Trigonal MoNb2Se3Te3 from first principles

This crystal was modelled from MoPt2Se3Te3 (P3m1; itself made from PtSe2 by substitution) by replacing Pt by W, then replacing W by Nb.

Method
r2SCAN+rVV10: meta-GGA DFT (VASP), gave the structure
HSE06: hybrid DFT (VASP), at the r2SCAN+rVV10 geometry
rev-vdW-DF2: plane-wave DFT (VASP), relaxed for itself

Computing times, on virtual CPUs of a shared Intel Xeon server
Method | k-points | One run
r2SCAN+rVV10 (VASP) | 11×11×2 | 4.2 min on 6 CPUs
rev-vdW-DF2 (VASP) | 11×11×2 | 95 s on 8 CPUs
HSE06 (VASP) | 10×10×2 | 15 min on 16 CPUs
One run is the wall time to compute the 9-atom cell from scratch, at fixed geometry with those k-points, plus any analysis of its bands, orbitals and charges, which differs between methods. HSE06 (VASP) takes its exact exchange from every second k-point along each axis.

A machine-learned potential finds that this structure, once disturbed, distorts and gains at least 49 meV per atom. HSE06 tends to make a metal's bands too wide and its moments too large, so a GGA is often nearer to measurement. The density of states is a broadened average over interpolated bands, and can be 20% or more from the value at the Fermi level itself.

Structure
data_MoNb2Se3Te3
_symmetry_space_group_name_H-M 'P3m1'
_symmetry_Int_Tables_number 156
_cell_length_a 3.538
_cell_length_b 3.538
_cell_length_c 20.11
_cell_angle_alpha 90
_cell_angle_beta 90
_cell_angle_gamma 120
loop_
_atom_site_label
_atom_site_fract_x
_atom_site_fract_y
_atom_site_fract_z
Se1 0.6667 0.3333 0.5915
Se2 0.6667 0.3333 0.9006
Se3 0.3333 0.6667 0.7533
Mo1 0 0 0.3424
Te1 0.6667 0.3333 0.2516
Te2 0.3333 0.6667 0.075
Te3 0.3333 0.6667 0.433
Nb1 0 0 0.98
Nb2 0 0 0.6725

Properties
Method | Formation energy (eV/atom) | Volume per atom (Å³) | Density of states at E_F (states/eV per atom)
r2SCAN+rVV10 | −0.596 | 24.23 | 0.60
HSE06 | n/a | n/a | 0.41
rev-vdW-DF2 | −0.517 | 23.69 | 0.62

It has no band gap in r2SCAN+rVV10. It has none in HSE06 either.